Computed properties of CaTa7O9 (P4/mmm)

CaTa7O9 was derived from BaNb7O9 (P4/mmm) by replacing Nb by Ta, then replacing Ba by Ca.

The geometry is from r2SCAN (our DFT code, 500 eV cutoff) under symmetry constraints. Values from the hybrid HSE06 (our DFT code), PBEsol (our DFT code) and the machine-learned potential MACE-MPA-0 follow a separate relaxation.

Computing times, on virtual CPUs of a shared AMD EPYC server
Method | k-points | One run
r2SCAN (our DFT code) | 8×8×3 | 62 s on 1 CPU
PBEsol (our DFT code) | 8×8×3 | 34 s on 1 CPU
rSCAN (VASP) | 8×8×3 | not given
OFR2 (VASP) | 8×8×3 | not given
HSE06 (our DFT code) | 8×8×3 | 47 s on 8 CPUs
MACE-MPA-0 | n/a | under 1 s on 1 CPU
One run is the wall time to compute the 17-atom cell from scratch, at fixed geometry with those k-points, plus any analysis of its bands, orbitals and charges, which differs between methods.

A machine-learned potential finds that this structure, once disturbed, distorts and gains at least 5 meV per atom. HSE06 tends to make a metal's bands too wide and its moments too large, so a GGA is often nearer to measurement. The density of states is a broadened average over interpolated bands, and can be 20% or more from the value at the Fermi level itself.

The crystal is tetragonal (P4/mmm). Its primitive cell in extended XYZ format, in Å:
17
Lattice="4.1736 0 0 0 4.1736 0 0 0 12.1986" pbc="T T T"
O 2.087 2.087 0
O 0 2.087 6.099
O 2.087 0 6.099
O 0 0 4.067
O 0 0 8.131
O 0 2.087 1.839
O 0 2.087 10.36
O 2.087 0 1.839
O 2.087 0 10.36
Ta 2.087 2.087 6.099
Ta 2.087 2.087 2.014
Ta 2.087 2.087 10.184
Ta 0 2.087 3.969
Ta 0 2.087 8.229
Ta 2.087 0 3.969
Ta 2.087 0 8.229
Ca 0 0 0

Property | r2SCAN | HSE06 | PBEsol | MACE-MPA-0
Formation energy (eV/atom) | −2.440 | −2.319 | −2.317 | −2.322
Volume per atom (Å³) | 12.50 | 12.46 | 12.37 | 12.86
Bulk modulus (GPa) | 237 | 241 | 235 | 198
Density of states within 0.4 eV of E_F (states/eV per atom) | 0.20 | 0.14 | 0.22 | n/a
Shear modulus (GPa) | 127 | 128 | 121 | 72
Debye temperature from elasticity (K) | 477 | 479 | 467 | 365

It has no band gap in r2SCAN, and the states at the Fermi level are mainly Ta d. It has none in HSE06 either.

At 0 K, PBEsol finds it unstable, with imaginary vibration at the zone centre (down to 124i cm⁻¹).